Relaxed structures: Co2GeSi

Biaxial strain was applied to Co2GeSi in the (100) plane. Positive strain is tensile. The atoms and the rest of the lattice relaxed, so that the only stress is the imposed one.

Co2GeSi (P21), -0.8% biaxial strain in the (100) plane, relaxed in PBE (GPAW):
{"group": "P2_1", "cell": {"a": 4.514, "b": 4.501, "c": 4.569, "beta": 90.62}, "sites": [["Co", "2a", 0.1032, 0.1399, 0.1457], ["Co", "2a", 0.3854, 0.3576, 0.6362], ["Ge", "2a", 0.4057, 0.8433, 0.8395], ["Si", "2a", 0.0884, 0.6591, 0.3432]]}

Co2GeSi (P21), -1.6% biaxial strain in the (100) plane, relaxed in PBE (GPAW):
{"group": "P2_1", "cell": {"a": 4.478, "b": 4.465, "c": 4.605, "beta": 90.64}, "sites": [["Co", "2a", 0.1033, 0.1406, 0.146], ["Co", "2a", 0.3863, 0.3568, 0.636], ["Ge", "2a", 0.4051, 0.8437, 0.8389], ["Si", "2a", 0.0895, 0.659, 0.3428]]}

Co2GeSi (P21), -2.4% biaxial strain in the (100) plane, relaxed in PBE (GPAW):
{"group": "P2_1", "cell": {"a": 4.441, "b": 4.429, "c": 4.645, "beta": 90.65}, "sites": [["Co", "2a", 0.1035, 0.141, 0.146], ["Co", "2a", 0.387, 0.3562, 0.6355], ["Ge", "2a", 0.4044, 0.8441, 0.8383], ["Si", "2a", 0.0906, 0.6588, 0.3422]]}

Co2GeSi (P21), -2.4% biaxial strain in the (100) plane, other dimensions held, relaxed in PBE (GPAW):
{"group": "P2_1", "cell": {"a": 4.441, "b": 4.429, "c": 4.535, "beta": 90.59}, "sites": [["Co", "2a", 0.1016, 0.1421, 0.1475], ["Co", "2a", 0.3885, 0.3554, 0.6382], ["Ge", "2a", 0.4054, 0.8441, 0.8402], ["Si", "2a", 0.0896, 0.6584, 0.3439]]}
